Relaxed structures: ZrS2

In ZrS2, every Zr atom was replaced by Ti, Sn or Hf. Each began in the structure of ZrS2, and the atoms and the lattice relaxed within its symmetry.

TiS2 (Fm-3m), unstable to distortion according to a learned potential, relaxed in PBEsol (GPAW):
{"group": "Fm-3m", "cell": {"a": 5.913}, "sites": [["S", "8c", 0.25, 0.25, 0.25], ["Ti", "4a", 0, 0, 0]]}

SnS2 (Fm-3m), unstable to distortion according to a learned potential, relaxed in PBEsol (GPAW):
{"group": "Fm-3m", "cell": {"a": 6.384}, "sites": [["S", "8c", 0.25, 0.25, 0.25], ["Sn", "4a", 0, 0, 0]]}

HfS2 (Fm-3m), unstable to distortion according to a learned potential, relaxed in PBEsol (GPAW):
{"group": "Fm-3m", "cell": {"a": 6.158}, "sites": [["Hf", "4a", 0, 0, 0], ["S", "8c", 0.25, 0.25, 0.25]]}

TiS2 (Fm-3m), held on the lattice of ZrS2, relaxed in PBEsol (GPAW):
{"group": "Fm-3m", "cell": {"a": 6.183}, "sites": [["S", "8c", 0.25, 0.25, 0.25], ["Ti", "4a", 0, 0, 0]]}
